Relaxed structures: Y4AgSeS2

In Y4AgSeS2, one S atom in 8 (site 2 of 2) was replaced by Cl, Br or Te. All runs used one cell of 32 atoms, in which the atoms and the lattice relaxed.

Y4AgSeS2 (P2/m), relaxed in r2SCAN:
{"group": "P2/m", "cell": {"a": 6.958, "b": 3.964, "c": 7.05, "beta": 108.81}, "sites": [["Ag", "1a", 0, 0, 0], ["S", "1f", 0, 0.5, 0.5], ["S", "1g", 0.5, 0, 0.5], ["Se", "1e", 0.5, 0.5, 0], ["Y", "2m", 0.2452, 0, 0.7333], ["Y", "2n", 0.2568, 0.5, 0.266]]}

Y4AgSeS2 (P2/m), relaxed in PBEsol:
{"group": "P2/m", "cell": {"a": 6.844, "b": 3.917, "c": 6.965, "beta": 108.7}, "sites": [["Ag", "1a", 0, 0, 0], ["S", "1f", 0, 0.5, 0.5], ["S", "1g", 0.5, 0, 0.5], ["Se", "1e", 0.5, 0.5, 0], ["Y", "2m", 0.2476, 0, 0.7303], ["Y", "2n", 0.2619, 0.5, 0.2711]]}

Y4AgSeS2 (P2/m), relaxed in HSE06:
{"group": "P2/m", "cell": {"a": 6.919, "b": 3.956, "c": 7.045, "beta": 108.83}, "sites": [["Ag", "1a", 0, 0, 0], ["S", "1f", 0, 0.5, 0.5], ["S", "1g", 0.5, 0, 0.5], ["Se", "1e", 0.5, 0.5, 0], ["Y", "2m", 0.247, 0, 0.7314], ["Y", "2n", 0.2601, 0.5, 0.27]]}

Cl substituting for S (site 2 of 2) in Y4AgSeS2 (P2/m), 1 in 8, relaxed in r2SCAN:
{"group": "C2/m", "cell": {"a": 13.99, "b": 15.84, "c": 8.201, "beta": 125.31}, "sites": [["Ag", "2a", 0, 0, 0], ["Ag", "2b", 0, 0.5, 0], ["Ag", "4g", 0, 0.257, 0], ["Cl", "2c", 0, 0, 0.5], ["S", "2d", 0, 0.5, 0.5], ["S", "4h", 0, 0.249, 0.5], ["S", "8j", 0.2488, 0.1247, 0.4988], ["Se", "8j", 0.2488, 0.1244, 0.9977], ["Y", "4i", 0.2449, 0.5, 0.7341], ["Y", "4i", 0.2458, 0.5, 0.2588], ["Y", "8j", 0.0045, 0.376, 0.2684], ["Y", "8j", 0.0046, 0.1301, 0.2508], ["Y", "8j", 0.2443, 0.2495, 0.7335]]}

Cl substituting for S (site 2 of 2) in Y4AgSeS2 (P2/m), 1 in 8, relaxed in PBEsol:
{"group": "C2/m", "cell": {"a": 13.699, "b": 15.676, "c": 8.053, "beta": 124.96}, "sites": [["Ag", "2a", 0, 0, 0], ["Ag", "2b", 0, 0.5, 0], ["Ag", "4g", 0, 0.2531, 0], ["Cl", "2c", 0, 0, 0.5], ["S", "2d", 0, 0.5, 0.5], ["S", "4h", 0, 0.2501, 0.5], ["S", "8j", 0.2496, 0.125, 0.4997], ["Se", "8j", 0.2494, 0.1246, 0.9988], ["Y", "4i", 0.2421, 0.5, 0.7308], ["Y", "4i", 0.2468, 0, 0.7342], ["Y", "8j", 0.0046, 0.3756, 0.2718], ["Y", "8j", 0.005, 0.128, 0.2648], ["Y", "8j", 0.2413, 0.2499, 0.7304]]}

Cl substituting for S (site 2 of 2) in Y4AgSeS2 (P2/m), 1 in 8, relaxed in HSE06:
{"group": "C2/m", "cell": {"a": 13.88, "b": 15.785, "c": 8.193, "beta": 124.96}, "sites": [["Ag", "2a", 0, 0, 0], ["Ag", "2b", 0, 0.5, 0], ["Ag", "4g", 0, 0.258, 0], ["Cl", "2c", 0, 0, 0.5], ["S", "2d", 0, 0.5, 0.5], ["S", "4h", 0, 0.249, 0.5], ["S", "8j", 0.2484, 0.1245, 0.4983], ["Se", "8j", 0.2491, 0.1243, 0.9977], ["Y", "4i", 0.2434, 0.5, 0.733], ["Y", "4i", 0.2472, 0.5, 0.2605], ["Y", "8j", 0.0052, 0.1304, 0.2546], ["Y", "8j", 0.0057, 0.376, 0.2733], ["Y", "8j", 0.2426, 0.2496, 0.7319]]}

Br substituting for S (site 2 of 2) in Y4AgSeS2 (P2/m), 1 in 8, relaxed in r2SCAN:
{"group": "C2/m", "cell": {"a": 14.047, "b": 15.856, "c": 8.239, "beta": 125.39}, "sites": [["Ag", "2a", 0, 0, 0], ["Ag", "2b", 0, 0.5, 0], ["Ag", "4g", 0, 0.2617, 0], ["Br", "2c", 0, 0, 0.5], ["S", "2d", 0, 0.5, 0.5], ["S", "4h", 0, 0.2488, 0.5], ["S", "8j", 0.2485, 0.1246, 0.4979], ["Se", "8j", 0.2485, 0.1244, 0.9979], ["Y", "4i", 0.241, 0.5, 0.254], ["Y", "4i", 0.2449, 0.5, 0.7344], ["Y", "8j", 0.0044, 0.3767, 0.2703], ["Y", "8j", 0.0044, 0.1332, 0.2443], ["Y", "8j", 0.2445, 0.2491, 0.7337]]}

Br substituting for S (site 2 of 2) in Y4AgSeS2 (P2/m), 1 in 8, relaxed in PBEsol:
{"group": "C2/m", "cell": {"a": 13.768, "b": 15.696, "c": 8.089, "beta": 125.06}, "sites": [["Ag", "2a", 0, 0, 0], ["Ag", "2b", 0, 0.5, 0], ["Ag", "4g", 0, 0.2592, 0], ["Br", "2c", 0, 0, 0.5], ["S", "2d", 0, 0.5, 0.5], ["S", "4h", 0, 0.2498, 0.5], ["S", "8j", 0.2493, 0.1249, 0.4985], ["Se", "8j", 0.2491, 0.1245, 0.9989], ["Y", "4i", 0.2418, 0.5, 0.731], ["Y", "4i", 0.247, 0.5, 0.2605], ["Y", "8j", 0.0047, 0.3764, 0.274], ["Y", "8j", 0.005, 0.132, 0.2562], ["Y", "8j", 0.2414, 0.2495, 0.7306]]}

Br substituting for S (site 2 of 2) in Y4AgSeS2 (P2/m), 1 in 8, relaxed in HSE06:
{"group": "C2/m", "cell": {"a": 13.942, "b": 15.792, "c": 8.237, "beta": 125.08}, "sites": [["Ag", "2a", 0, 0, 0], ["Ag", "2b", 0, 0.5, 0], ["Ag", "4g", 0, 0.2633, 0], ["Br", "2c", 0, 0, 0.5], ["S", "2d", 0, 0.5, 0.5], ["S", "4h", 0, 0.2486, 0.5], ["S", "8j", 0.248, 0.1244, 0.4972], ["Se", "8j", 0.2488, 0.1243, 0.9978], ["Y", "4i", 0.2418, 0.5, 0.2556], ["Y", "4i", 0.2433, 0.5, 0.7334], ["Y", "8j", 0.005, 0.1338, 0.2473], ["Y", "8j", 0.0057, 0.3767, 0.2753], ["Y", "8j", 0.243, 0.2492, 0.7322]]}

Te substituting for S (site 2 of 2) in Y4AgSeS2 (P2/m), 1 in 8, relaxed in r2SCAN:
{"group": "C2/m", "cell": {"a": 14.081, "b": 15.978, "c": 8.215, "beta": 125.19}, "sites": [["Ag", "2a", 0, 0, 0], ["Ag", "2b", 0, 0.5, 0], ["Ag", "4g", 0, 0.2628, 0], ["S", "2d", 0, 0.5, 0.5], ["S", "4h", 0, 0.2508, 0.5], ["S", "8j", 0.2494, 0.125, 0.4973], ["Se", "8j", 0.2495, 0.1251, 0.0011], ["Te", "2c", 0, 0, 0.5], ["Y", "4i", 0.2405, 0.5, 0.2517], ["Y", "4i", 0.2435, 0.5, 0.7335], ["Y", "8j", 0.0042, 0.1347, 0.2462], ["Y", "8j", 0.0043, 0.3771, 0.2704], ["Y", "8j", 0.2447, 0.2487, 0.7342]]}

Te substituting for S (site 2 of 2) in Y4AgSeS2 (P2/m), 1 in 8, relaxed in PBEsol:
{"group": "C2/m", "cell": {"a": 13.841, "b": 15.784, "c": 8.104, "beta": 125.05}, "sites": [["Ag", "2a", 0, 0, 0], ["Ag", "2b", 0, 0.5, 0], ["Ag", "4g", 0, 0.2642, 0], ["S", "2d", 0, 0.5, 0.5], ["S", "4h", 0, 0.2504, 0.5], ["S", "8j", 0.2495, 0.125, 0.4972], ["Se", "8j", 0.2496, 0.125, 0.0008], ["Te", "2c", 0, 0, 0.5], ["Y", "4i", 0.2406, 0.5, 0.7309], ["Y", "4i", 0.2427, 0.5, 0.2549], ["Y", "8j", 0.0047, 0.1351, 0.2511], ["Y", "8j", 0.0048, 0.377, 0.2763], ["Y", "8j", 0.2414, 0.2489, 0.7308]]}

Te substituting for S (site 2 of 2) in Y4AgSeS2 (P2/m), 1 in 8, relaxed in HSE06:
{"group": "C2/m", "cell": {"a": 14.001, "b": 15.947, "c": 8.19, "beta": 124.95}, "sites": [["Ag", "2a", 0, 0, 0], ["Ag", "2b", 0, 0.5, 0], ["Ag", "4g", 0, 0.2641, 0], ["S", "2d", 0, 0.5, 0.5], ["S", "4h", 0, 0.2507, 0.5], ["S", "8j", 0.249, 0.1249, 0.4967], ["Se", "8j", 0.2495, 0.125, 0.0006], ["Te", "2c", 0, 0, 0.5], ["Y", "4i", 0.2413, 0.5, 0.253], ["Y", "4i", 0.2415, 0.5, 0.7324], ["Y", "8j", 0.0046, 0.1353, 0.249], ["Y", "8j", 0.0051, 0.3773, 0.2746], ["Y", "8j", 0.2432, 0.2488, 0.7329]]}
